Crystal record: NaLi3TiSe4 (P-43m)

NaLi3TiSe4 was built from NaCu3TiSe4 (P-43m) by replacing Cu by Li.

VASP relaxed the cell in PBE, with PBE PAW potentials (Li_sv, Na_pv, Ti_sv, Se), a 520 eV cutoff, Gaussian smearing of 0.02 eV. That geometry also served for the hybrid HSE06 (VASP). A copy was also relaxed with the machine-learned potential MACE-MPA-0 and r2SCAN (GPAW).

Computing times, on virtual CPUs of a shared server
Method | k-points | One run
PBE (VASP) | 4×4×4 | not given
r2SCAN (GPAW) | 4×4×4 | 2.9 min on 2 CPUs
HSE06 (VASP) | 3×3×3 | not given
MACE-MPA-0 | n/a | under 1 s on 1 CPU
One run is the wall time to compute the 9-atom cell from scratch, at fixed geometry with those k-points, plus any analysis of its bands, orbitals and charges, which differs between methods.

The HSE06 k-mesh misses a band edge, which was reached by a step of 0.17 eV along the PBE bands.

Property | Method and value
Band gap (eV) | PBE gives 2.17, HSE06 gives 3.18, r2SCAN gives 2.48
Formation energy (eV/atom) | PBE gives −1.210, MACE-MPA-0 gives −1.217, r2SCAN gives −1.367
Volume per atom (Å³) | PBE gives 26.51, MACE-MPA-0 gives 26.53, r2SCAN gives 26.13
Mean static permittivity | PBE gives 6.9
Bulk modulus (GPa) | MACE-MPA-0 gives 24
Harmonic-mean hole mass (m_e) | r2SCAN gives 1.55
Mean electronic permittivity | PBE gives 3.95

In PBE the gap is indirect; the valence edge is mainly Se p; the conduction edge is mainly Ti d.

At 0 K, PBE finds no imaginary vibration at the zone centre.

data_NaLi3TiSe4
_symmetry_space_group_name_H-M 'P-43m'
_symmetry_Int_Tables_number 215
_cell_length_a 6.202
_cell_length_b 6.202
_cell_length_c 6.202
_cell_angle_alpha 90
_cell_angle_beta 90
_cell_angle_gamma 90
loop_
_atom_site_label
_atom_site_fract_x
_atom_site_fract_y
_atom_site_fract_z
Na1 0.5 0.5 0.5
Ti1 0 0 0
Li1 0 0 0.5
Se1 0.2225 0.2225 0.7775

Na has 4 Se at 2.98 Å.